Relaxed structures: Ti2Pt3Se10

In Ti2Pt3Se10, every Ti atom was replaced by Zr or Sn. Each began in the structure of Ti2Pt3Se10, and the atoms and the lattice relaxed within its symmetry.

Sn2Pt3Se10 (P-3m1), held on the lattice of Ti2Pt3Se10, relaxed in PBE+D3(BJ) (VASP):
{"group": "P-3m1", "cell": {"a": 3.676, "c": 26.359}, "sites": [["Pt", "1b", 0, 0, 0.5], ["Pt", "2c", 0, 0, 0.3174], ["Se", "2d", "1/3", "2/3", 0.0499], ["Se", "2d", "1/3", "2/3", 0.2669], ["Se", "2d", "1/3", "2/3", 0.4499], ["Se", "2d", "1/3", "2/3", 0.633], ["Se", "2d", "1/3", "2/3", 0.8253], ["Sn", "2c", 0, 0, 0.1121]]}
